Relaxed structures: BaGe

A uniaxial stress strained BaGe along [001]. Positive strain is tensile. The atoms and the rest of the lattice relaxed, so that the only stress is the imposed one.

BaGe (Cmcm), relaxed in PBEsol (VASP):
{"group": "Cmcm", "cell": {"a": 5.005, "b": 12.018, "c": 4.248}, "sites": [["Ba", "4c", 0, 0.1391, 0.75], ["Ge", "4c", 0, 0.4361, 0.75]]}

BaGe (Cmcm), -2% uniaxial strain along [001], relaxed in PBEsol (VASP):
{"group": "Cmcm", "cell": {"a": 5.023, "b": 12.074, "c": 4.163}, "sites": [["Ba", "4c", 0, 0.1398, 0.75], ["Ge", "4c", 0, 0.436, 0.75]]}

BaGe (Cmcm), -1% uniaxial strain along [001], relaxed in PBEsol (VASP):
{"group": "Cmcm", "cell": {"a": 5.014, "b": 12.046, "c": 4.205}, "sites": [["Ba", "4c", 0, 0.1395, 0.75], ["Ge", "4c", 0, 0.436, 0.75]]}

BaGe (Cmcm), +1% uniaxial strain along [001], relaxed in PBEsol (VASP):
{"group": "Cmcm", "cell": {"a": 4.996, "b": 11.99, "c": 4.29}, "sites": [["Ba", "4c", 0, 0.1388, 0.75], ["Ge", "4c", 0, 0.4362, 0.75]]}

BaGe (Cmcm), +2% uniaxial strain along [001], relaxed in PBEsol (VASP):
{"group": "Cmcm", "cell": {"a": 4.987, "b": 11.962, "c": 4.333}, "sites": [["Ba", "4c", 0, 0.1384, 0.75], ["Ge", "4c", 0, 0.4362, 0.75]]}

BaGe (Cmcm), +2% uniaxial strain along [001], other dimensions held, relaxed in PBEsol (VASP):
{"group": "Cmcm", "cell": {"a": 5.005, "b": 12.018, "c": 4.333}, "sites": [["Ba", "4c", 0, 0.138, 0.75], ["Ge", "4c", 0, 0.4363, 0.75]]}
